Mn5Pt3 (P4/mmm)

This crystal was derived from Fe5Co3 (P4/mmm) by replacing Co by Pt, then replacing Fe by Mn.

The geometry is from PBEsol (VASP, 500 eV cutoff) under symmetry constraints. Single-point runs followed with r2SCAN (VASP) and BEEF-vdW (VASP).

Computing times, on virtual CPUs of a shared Intel Xeon server
Method | k-points | One run
PBEsol (VASP) | 7×7×10 | not given
BEEF-vdW (VASP) | 7×7×10 | not given
r2SCAN (VASP) | 7×7×10 | not given
PBEsol+DMFT (w2dynamics) | 12×8×8 | 16 min on 8 CPUs
One run is the wall time to compute the 8-atom cell from scratch, at fixed geometry with those k-points, plus any analysis of its bands, orbitals and charges, which differs between methods. DMFT's k-points and times are for primitive cells, which can have fewer atoms, and one run covers its bands and all the iterations of its loop.

BEEF-vdW is a GGA with nonlocal correlation for dispersion forces, fitted with surface chemistry in mind. The density of states is a broadened average over interpolated bands, and can be 20% or more from the value at the Fermi level itself. The spins were started parallel, and another order may lie lower.

Property | Method and value
Spin moment per atom (μB) | r2SCAN gives 2.49, BEEF-vdW gives 2.15
Density of states at E_F (states/eV per atom) | r2SCAN gives 0.56, BEEF-vdW gives 1.19

PBEsol in the program GPAW has no result, as it didn't converge within the allowed steps. The machine-learned potential SevenNet-l3i5 has no result, as it relaxes the crystal to another structure. Dynamical mean-field theory (PBEsol+DMFT in w2dynamics; U = 6 eV and J = 0.76 eV on Mn d) describes the paramagnet at 600 K. Such results depend on U and J. The paramagnet is a bad metal, in which d electrons of Mn scatter too strongly to form quasiparticles, so it has no mass enhancement. It has unscreened d moments of up to 3.5 μB.

The crystal is tetragonal (P4/mmm). Its primitive cell in extended XYZ format, in Å:
8
Lattice="5.4405 0 0 0 5.4405 0 0 0 3.6451" pbc="T T T"
Mn 0 0 0
Mn 1.333 1.333 1.823
Mn 4.107 4.107 1.823
Mn 4.107 1.333 1.823
Mn 1.333 4.107 1.823
Pt 2.72 2.72 0
Pt 0 2.72 0
Pt 2.72 0 0